Crystal record: MgPd4O8 (R-3m)

This crystal was derived from BaNi4O8 (R-3m) by replacing Ni by Pd, then replacing Ba by Mg.

The geometry is from r2SCAN (our DFT code, 500 eV cutoff) under symmetry constraints. Values from the hybrid HSE06 (our DFT code) and the machine-learned potential MACE-MPA-0 follow a separate relaxation.

Computing times, on virtual CPUs of a shared AMD EPYC server
Method | k-points | One run
r2SCAN (our DFT code) | 6×6×6 | 43 s on 1 CPU
r2SCAN (VASP) | 6×6×6 | not given
v2-sregTM (VASP) | 6×6×6 | not given
r2SCAN (our DFT code, second run) | 6×6×6 | 26 s on 1 CPU
HISS+SOC (our DFT code) | 6×6×6 | 3.6 min on 16 CPUs
HSE06 (our DFT code) | 6×6×6 | 49 s on 6 CPUs
MACE-MPA-0 | n/a | under 1 s on 1 CPU
PBEsol+DMFT (w2dynamics) | 6×6×6 | not given
One run is the wall time to compute the 13-atom cell from scratch, at fixed geometry with those k-points, plus any analysis of its bands, orbitals and charges, which differs between methods. DMFT's k-points and times are for primitive cells, which can have fewer atoms, and one run covers its bands and all the iterations of its loop.

HSE06 tends to make a metal's bands too wide and its moments too large, so a GGA is often nearer to measurement. The density of states is a broadened average over interpolated bands, and can be 20% or more from the value at the Fermi level itself.

Method | Formation energy (eV/atom) | Volume per atom (Å³) | Density of states within 0.4 eV of E_F (states/eV per atom)
r2SCAN | −0.741 | 12.41 | 0.61
HSE06 | −0.528 | 12.41 | 0.35
MACE-MPA-0 | −0.795 | 12.96 | n/a

It has no band gap in r2SCAN, and the states at the Fermi level are mainly Pd d and O p. It has none in HSE06 either. Dynamical mean-field theory (PBEsol+DMFT in w2dynamics; U = 5.2 eV and J = 0.7 eV on Pd d; a static U of 8 eV on O p) describes the paramagnet at 600 K. Such results depend on U and J, and a gap is typically 0.6 eV off. The paramagnet is an insulator, whose states are 51% Pd d just below the gap and 0% just above. It has a gap of about 1.1 eV and unscreened d moments of up to 1.7 μB.

At 0 K, PBEsol in our DFT code finds a vibration that is very soft or unstable.

The crystal is trigonal (R-3m). Its primitive cell in POSCAR format:
MgPd4O8
1.0
3.0724 5.3216 0
-3.0724 5.3216 0
0 -3.5477 4.9347
O Pd Mg
8 4 1
Direct
0.2335 0.2335 0.7004
0.7665 0.7665 0.2996
0.2442 0.7928 0.2813
0.7558 0.2072 0.7187
0.2442 0.2442 0.2813
0.7558 0.7558 0.7187
0.7928 0.2442 0.2813
0.2072 0.7558 0.7187
0.5 0.5 0.5
0 0 0.5
0.5 0 0.5
0 0.5 0.5
0 0 0